Relaxed structures: Co5Pt4Ni

In Co5Pt4Ni, every Co atom was replaced by Fe or Ag. Each began in the structure of Co5Pt4Ni, and the atoms and the lattice relaxed within its symmetry.

Co5Pt4Ni (Pmmm), spin-polarized, relaxed in LDA (our DFT code):
{"group": "Pmmm", "cell": {"a": 2.61, "b": 3.581, "c": 12.956}, "sites": [["Co", "1a", 0, 0, 0], ["Co", "2q", 0, 0, 0.2043], ["Co", "2q", 0, 0, 0.4106], ["Ni", "1h", 0.5, 0.5, 0.5], ["Pt", "2t", 0.5, 0.5, 0.1026], ["Pt", "2t", 0.5, 0.5, 0.3087]]}

Co5Pt4Ni (Pmmm), spin-polarized, relaxed in r2SCAN+rVV10 (our DFT code):
{"group": "Pmmm", "cell": {"a": 2.642, "b": 3.67, "c": 13.118}, "sites": [["Co", "1a", 0, 0, 0], ["Co", "2q", 0, 0, 0.2039], ["Co", "2q", 0, 0, 0.411], ["Ni", "1h", 0.5, 0.5, 0.5], ["Pt", "2t", 0.5, 0.5, 0.1027], ["Pt", "2t", 0.5, 0.5, 0.3084]]}

Fe5Pt4Ni (Pmmm), spin-polarized, relaxed in LDA (our DFT code) (doubtful):
{"group": "Pmmm", "cell": {"a": 2.636, "b": 3.638, "c": 13.083}, "sites": [["Fe", "1a", 0, 0, 0], ["Fe", "2q", 0, 0, 0.2044], ["Fe", "2q", 0, 0, 0.4093], ["Ni", "1h", 0.5, 0.5, 0.5], ["Pt", "2t", 0.5, 0.5, 0.1023], ["Pt", "2t", 0.5, 0.5, 0.3083]]}

Fe5Pt4Ni (Pmmm), spin-polarized, relaxed in r2SCAN+rVV10 (our DFT code) (doubtful):
{"group": "Pmmm", "cell": {"a": 2.699, "b": 3.665, "c": 13.438}, "sites": [["Fe", "1a", 0, 0, 0], ["Fe", "2q", 0, 0, 0.2058], ["Fe", "2q", 0, 0, 0.4103], ["Ni", "1h", 0.5, 0.5, 0.5], ["Pt", "2t", 0.5, 0.5, 0.1024], ["Pt", "2t", 0.5, 0.5, 0.3085]]}

Ag5Pt4Ni (Pmmm), spin-polarized, relaxed in LDA (our DFT code):
{"group": "Pmmm", "cell": {"a": 2.723, "b": 4.043, "c": 13.526}, "sites": [["Ag", "1a", 0, 0, 0], ["Ag", "2q", 0, 0, 0.2033], ["Ag", "2q", 0, 0, 0.4047], ["Ni", "1h", 0.5, 0.5, 0.5], ["Pt", "2t", 0.5, 0.5, 0.1016], ["Pt", "2t", 0.5, 0.5, 0.3073]]}

Ag5Pt4Ni (Pmmm), spin-polarized, relaxed in r2SCAN+rVV10 (our DFT code) (doubtful):
{"group": "Pmmm", "cell": {"a": 2.764, "b": 4.108, "c": 13.707}, "sites": [["Ag", "1a", 0, 0, 0], ["Ag", "2q", 0, 0, 0.2025], ["Ag", "2q", 0, 0, 0.4039], ["Ni", "1h", 0.5, 0.5, 0.5], ["Pt", "2t", 0.5, 0.5, 0.1009], ["Pt", "2t", 0.5, 0.5, 0.3069]]}

Ag5Pt4Ni (Pmmm), held on the lattice of Co5Pt4Ni, relaxed in PBEsol (VASP):
{"group": "Pmmm", "cell": {"a": 2.63, "b": 3.626, "c": 13.057}, "sites": [["Ag", "1a", 0, 0, 0], ["Ag", "2q", 0, 0, 0.2046], ["Ag", "2q", 0, 0, 0.4072], ["Ni", "1h", 0.5, 0.5, 0.5], ["Pt", "2t", 0.5, 0.5, 0.1023], ["Pt", "2t", 0.5, 0.5, 0.3078]]}

Ag5Pt4Ni (Pmmm), held on the lattice of Co5Pt4Ni, relaxed in LDA (our DFT code):
{"group": "Pmmm", "cell": {"a": 2.611, "b": 3.583, "c": 12.962}, "sites": [["Ag", "1a", 0, 0, 0], ["Ag", "2q", 0, 0, 0.2047], ["Ag", "2q", 0, 0, 0.4074], ["Ni", "1h", 0.5, 0.5, 0.5], ["Pt", "2t", 0.5, 0.5, 0.1024], ["Pt", "2t", 0.5, 0.5, 0.308]]}

Ag5Pt4Ni (Pmmm), held on the lattice of Co5Pt4Ni, relaxed in r2SCAN+rVV10 (our DFT code):
{"group": "Pmmm", "cell": {"a": 2.642, "b": 3.67, "c": 13.118}, "sites": [["Ag", "1a", 0, 0, 0], ["Ag", "2q", 0, 0, 0.2045], ["Ag", "2q", 0, 0, 0.4071], ["Ni", "1h", 0.5, 0.5, 0.5], ["Pt", "2t", 0.5, 0.5, 0.1023], ["Pt", "2t", 0.5, 0.5, 0.308]]}
